Crystal record: Ta4Zn5 (I4/mmm)

The starting structure is that of V4Zn5 (I4/mmm), with V replaced by Ta.

We optimised the atoms and lattice with plane-wave PBE in VASP, keeping the symmetry. For comparison we relaxed it with the machine-learned potential PET-MAD-S 1.6.

Computing times, on virtual CPUs of a shared server
Method | k-points | One run
PBE (VASP) | 10×10×10 | 3.6 min on 2 CPUs
PET-MAD-S 1.6 | n/a | under 1 s on 1 CPU
One run is the wall time to compute the 9-atom cell from scratch, at fixed geometry with those k-points, plus any analysis of its bands, orbitals and charges, which differs between methods.

The density of states is a broadened average over interpolated bands, and can be 20% or more from the value at the Fermi level itself.

The crystal is tetragonal (I4/mmm). Its primitive cell in extended XYZ format, in Å:
9
Lattice="0 0 3.4791 4.6059 -4.6059 1.7395 4.6059 4.6059 1.7395" pbc="T T T"
Zn 0 0 0
Zn 1.572 -1.572 1.74
Zn 3.034 3.034 3.479
Zn 1.572 1.572 1.74
Zn 3.034 -3.034 3.479
Ta 6.161 0 3.479
Ta 4.606 -1.555 1.74
Ta 4.606 1.555 1.74
Ta 3.051 0 3.479

Method | Formation energy (eV/atom) | Bulk modulus (GPa) | Density of states within 0.4 eV of E_F (states/eV per atom)
PBE | −0.032 | n/a | 0.49
PET-MAD-S 1.6 | −0.083 | 139 | n/a

At 0 K, PET-MAD-S 1.6 finds no imaginary vibration in a supercell of 72 atoms.